Relaxed structures: AgGd

In AgGd, every Ag atom was replaced by Sc, Zn, Ba or Au. Each began in the structure of AgGd, and the atoms and the lattice relaxed within its symmetry.

ScGd (Pm-3m), spin-polarized, not the ground state, unstable to distortion according to a learned potential, relaxed in r2SCAN (VASP):
{"group": "Pm-3m", "cell": {"a": 3.856}, "sites": [["Gd", "1b", 0.5, 0.5, 0.5], ["Sc", "1a", 0, 0, 0]]}

ZnGd (Pm-3m), spin-polarized, relaxed in LDA (VASP):
{"group": "Pm-3m", "cell": {"a": 3.492}, "sites": [["Gd", "1b", 0.5, 0.5, 0.5], ["Zn", "1a", 0, 0, 0]]}

BaGd (Pm-3m), spin-polarized, relaxed in LDA (VASP):
{"group": "Pm-3m", "cell": {"a": 4.255}, "sites": [["Ba", "1a", 0, 0, 0], ["Gd", "1b", 0.5, 0.5, 0.5]]}

AuGd (Pm-3m), spin-polarized, relaxed in LDA (VASP):
{"group": "Pm-3m", "cell": {"a": 3.546}, "sites": [["Au", "1a", 0, 0, 0], ["Gd", "1b", 0.5, 0.5, 0.5]]}

ScGd (Pm-3m), held on the lattice of AgGd, spin-polarized, relaxed in LDA (VASP):
{"group": "Pm-3m", "cell": {"a": 3.569}, "sites": [["Gd", "1b", 0.5, 0.5, 0.5], ["Sc", "1a", 0, 0, 0]]}
